Hexagonal NaInSbH from first principles

NaInSbH was derived from NaAlAsH (P63mc) by replacing Al by In, then replacing As by Sb.

How was it computed?
Structure relaxed by HSE06 in the program VASP. Also run on that structure: r2SCAN-L (VASP). Relaxed separately: r2SCAN (VASP) and the machine-learned potential PET-MAD-S 1.6.

Computing times, on virtual CPUs of a shared Intel Xeon server
Method | k-points | One run
HSE06 (VASP) | 5×5×2 | 9.5 min on 8 CPUs
r2SCAN (VASP) | 7×7×2 | 2.7 min on 1 CPU
r2SCAN-L (VASP) | 7×7×2 | 14 min on 1 CPU
TPSSh (VASP) | 4×4×1 | 1.7 min on 2 CPUs
PET-MAD-S 1.6 | n/a | under 1 s on 1 CPU
One run is the wall time to compute the 8-atom cell from scratch, at fixed geometry with those k-points, plus any analysis of its bands, orbitals and charges, which differs between methods. Semilocal runs correct the energies, forces and stresses of HSE06 (VASP) for a coarse k-mesh, and a single run's time leaves them out.

Spin-orbit coupling is left out of the properties listed below, though the crystal holds Sb. r2SCAN-L is an orbital-free form of r2SCAN, which takes the density's Laplacian in place of the kinetic energy density. r2SCAN-L typically makes a semiconductor's gap 0.8 eV too narrow. The HSE06 k-mesh is coarse, which can put its gap about 0.05 eV off.

Where are the atoms?
The crystal is hexagonal (P63mc). Its primitive cell in POSCAR format:
NaInSbH
1.0
4.5204 0 0
-2.2602 3.9148 0
0 0 11.2995
H Na In Sb
2 2 2 2
Direct
0 0 0.0636
0 0 0.5636
0.3333 0.6667 0.0078
0.6667 0.3333 0.5078
0 0 0.2238
0 0 0.7238
0.3333 0.6667 0.3187
0.6667 0.3333 0.8187

Na has 3 H at 2.69 Å; In has 1 H at 1.81 and 3 Sb at 2.82 Å.

What does the calculation predict?
Property | HSE06 | r2SCAN | PET-MAD-S 1.6 | r2SCAN-L
Band gap (eV) | 1.49 | 1.26 | n/a | 1.16
Formation energy (eV/atom) | −0.243 | −0.288 | −0.281 | n/a
Volume per atom (Å³) | 24.99 | 24.81 | 24.64 | n/a
Bulk modulus (GPa) | n/a | n/a | 26 | n/a
Harmonic-mean electron mass (m_e) | n/a | 0.087 | n/a | 0.089
Harmonic-mean hole mass (m_e) | n/a | 0.20 | n/a | 0.21

In HSE06 the gap is direct; the valence edge is mainly Sb p; the conduction edge is mainly In s and Sb s.

What is known of its stability?
At 0 K, PET-MAD-S 1.6 finds no imaginary vibration in a supercell of 32 atoms.